Relaxed structures: GeSn3

One point defect at a time was put into GeSn3: Ge-on-Sn antisite (next to 2 Ge and 2 Sn); Ge vacancy. The perfect cell has 32 atoms. Its lattice was held, and the atoms relaxed.

A neutral Ge-on-Sn antisite (next to 2 Ge and 2 Sn) in GeSn3 (P2/m), 32-atom cell, relaxed in LDA:
32
Lattice="5.1318 0 7.2261 -2.5755 8.8604 7.2329 -2.5755 -8.8604 7.2329" pbc="T T T"
Sn -1.389 -4.407 5.048
Sn -1.383 0 5.037
Sn -1.389 4.407 5.048
Sn 1.27 0 5.864
Ge -2.556 -6.651 8.467
Ge -2.664 -2.117 8.547
Ge -2.664 2.117 8.547
Ge -2.556 6.651 8.467
Sn 1.272 -4.402 8.601
Sn 1.292 0 8.602
Sn 1.272 4.402 8.601
Sn -0.072 -6.663 9.444
Sn 3.95 0 9.425
Sn -0.072 6.663 9.444
Sn -0.154 -2.191 9.457
Sn -0.154 2.191 9.457
Sn -3.937 0 12.147
Sn 0.095 -6.644 12.232
Sn 0.092 -2.21 12.238
Sn 0.092 2.21 12.238
Sn 0.095 6.644 12.232
Sn -1.307 -4.43 13.096
Sn -1.311 0 13.102
Sn -1.307 4.43 13.096
Ge 2.583 -6.657 13.162
Ge 2.551 -2.192 13.238
Ge 2.551 2.192 13.238
Ge 2.583 6.657 13.162
Sn -1.166 0 15.852
Sn 1.359 -4.429 16.663
Ge 1.357 0 16.657
Sn 1.359 4.429 16.663

A neutral Ge vacancy in GeSn3 (P2/m), 32-atom cell, relaxed in LDA:
31
Lattice="5.1318 0 7.2261 -2.5755 8.8604 7.2329 -2.5755 -8.8604 7.2329" pbc="T T T"
Sn -1.212 -4.437 4.998
Sn -1.274 -0.022 5.066
Sn -1.274 4.453 5.066
Sn 1.447 0.107 5.75
Sn -2.002 -6.645 8.537
Ge -2.547 -2.159 8.508
Sn 1.432 0.038 8.534
Ge -2.572 2.215 8.502
Sn 1.432 4.392 8.534
Ge -2.547 6.589 8.508
Sn 0.926 -4.948 9.012
Sn -0.022 -2.227 9.453
Sn 4.089 -0.013 9.46
Sn -0.08 2.215 9.515
Sn -0.022 6.658 9.453
Sn 0.376 -6.645 11.773
Sn -3.788 0.007 12.231
Sn 0.162 -2.145 12.302
Sn 0.134 2.215 12.344
Sn 0.162 6.575 12.302
Sn -1.128 -4.537 12.983
Ge 2.706 -6.645 13.103
Ge 2.673 -2.254 13.221
Ge 2.663 2.215 13.211
Ge 2.673 6.684 13.221
Sn -1.236 0.024 13.433
Sn -1.236 4.406 13.433
Sn -1.649 0.518 16.245
Sn 1.243 0.03 16.595
Sn 1.243 4.4 16.595
Sn 1.514 -4.418 16.693
